Relaxed structures: Co2Cu

In Co2Cu, one Co atom in 18 was replaced by Mn, Ni or Zn. All runs used one cell of 27 atoms, in which the atoms and the lattice relaxed.

Ni substituting for Co in Co2Cu (P-3m1), 1 in 18, spin-polarized, relaxed in PBEsol (Quantum ESPRESSO):
{"group": "R3m", "cell": {"a": 7.392, "c": 18.312}, "sites": [["Co", "3a", 0, 0, 0.0586], ["Co", "3a", 0, 0, 0.7258], ["Co", "9b", 0.1107, 0.5554, 0.1634], ["Co", "9b", 0.1109, 0.2218, 0.1633], ["Co", "9b", 0.1109, 0.5555, 0.4971], ["Co", "18c", 0.0003, 0.3347, 0.3922], ["Cu", "9b", 0.2221, 0.4443, 0.9446], ["Cu", "9b", 0.2222, 0.4443, 0.2778], ["Cu", "9b", 0.2222, 0.4444, 0.6111], ["Ni", "3a", 0, 0, 0.3904]]}

Zn substituting for Co in Co2Cu (P-3m1), 1 in 18, spin-polarized, relaxed in PBEsol (Quantum ESPRESSO):
{"group": "R3m", "cell": {"a": 7.404, "c": 18.37}, "sites": [["Co", "3a", 0, 0, 0.0581], ["Co", "3a", 0, 0, 0.7259], ["Co", "9b", 0.1097, 0.5549, 0.1651], ["Co", "9b", 0.1108, 0.2215, 0.8304], ["Co", "9b", 0.1111, 0.2222, 0.1631], ["Co", "18c", 0.0007, 0.3389, 0.3924], ["Cu", "9b", 0.2212, 0.4424, 0.9434], ["Cu", "9b", 0.222, 0.4441, 0.2783], ["Cu", "9b", 0.2221, 0.1111, 0.9444], ["Zn", "3a", 0, 0, 0.3874]]}
